Relaxed structures: NaHS

The outermost plane of Na on both faces of a (100) film of NaHS was replaced by Li, K or Ag. The film has 18 atoms in its cell. They relaxed, at the in-plane lattice that an earlier step gave it.

A (100) film of NaHS, about 11 Å thick (on the ordered crystal's own axes), relaxed in PBEsol (VASP):
18
Lattice="4.4915 0 0 0 5.8569 0 0 0 22.5104" pbc="T T F"
S 3.369 4.408 6.56
Na 3.369 1.426 6.77
H 1.123 2.708 7.346
H 3.369 4.127 7.892
Na 1.123 4.923 8.336
S 1.123 1.891 8.439
Na 3.369 2.145 10.309
S 3.369 5.144 10.262
H 1.123 3.198 11.019
H 3.369 4.559 11.492
S 1.123 2.613 12.248
Na 1.123 5.613 12.202
S 3.369 0.009 14.071
Na 3.369 2.834 14.175
H 1.123 3.63 14.618
H 3.369 5.05 15.165
Na 1.123 0.475 15.741
S 1.123 3.349 15.951

A (100) film of NaHS, about 11 Å thick (on the ordered crystal's own axes), with Li for the outermost Na, relaxed in PBEsol (VASP):
18
Lattice="4.4915 0 0 0 5.8569 0 0 0 22.3749" pbc="T T F"
S 3.369 4.613 6.614
H 1.123 2.647 7.112
Li 3.369 1.112 7.169
H 3.369 4.095 7.87
S 1.123 1.882 8.24
Na 1.123 4.89 8.253
S 3.369 5.149 10.234
Na 3.369 2.171 10.273
H 1.123 3.076 10.861
H 3.369 4.681 11.514
S 1.123 2.608 12.141
Na 1.123 5.587 12.101
S 3.369 0.019 14.135
Na 3.369 2.868 14.122
H 1.123 3.663 14.504
Li 1.123 0.788 15.206
H 3.369 5.11 15.263
S 1.123 3.144 15.761

A (100) film of NaHS, about 11 Å thick (on the ordered crystal's own axes), with K for the outermost Na, relaxed in PBEsol (VASP):
18
Lattice="4.4915 0 0 0 5.8569 0 0 0 22.3749" pbc="T T F"
K 3.369 1.472 6.25
S 3.369 4.408 6.411
H 1.123 2.753 7.324
H 3.369 3.975 7.701
Na 1.123 4.952 8.338
S 1.123 1.929 8.409
Na 3.369 2.144 10.213
S 3.369 5.147 10.178
H 1.123 3.199 10.97
H 3.369 4.559 11.405
S 1.123 2.61 12.197
Na 1.123 5.613 12.161
Na 3.369 2.805 14.037
S 3.369 5.829 13.966
H 1.123 3.783 14.674
H 3.369 5.004 15.051
S 1.123 3.349 15.964
K 1.123 0.429 16.125

A (100) film of NaHS, about 11 Å thick (on the ordered crystal's own axes), with Ag for the outermost Na, relaxed in PBEsol (VASP):
18
Lattice="4.4915 0 0 0 5.8569 0 0 0 22.3749" pbc="T T F"
S 3.369 4.524 6.511
H 1.123 2.617 7.014
Ag 3.369 0.916 7.492
H 3.369 3.824 7.679
S 1.123 1.941 8.199
Na 1.123 4.841 8.2
S 3.369 5.142 10.233
Na 3.369 2.176 10.341
H 1.123 3.126 10.872
H 3.369 4.632 11.503
Na 1.123 5.581 12.034
S 1.123 2.615 12.142
Na 3.369 2.916 14.174
S 3.369 5.816 14.176
H 1.123 3.933 14.696
Ag 1.123 0.985 14.883
H 3.369 5.14 15.361
S 1.123 3.233 15.864
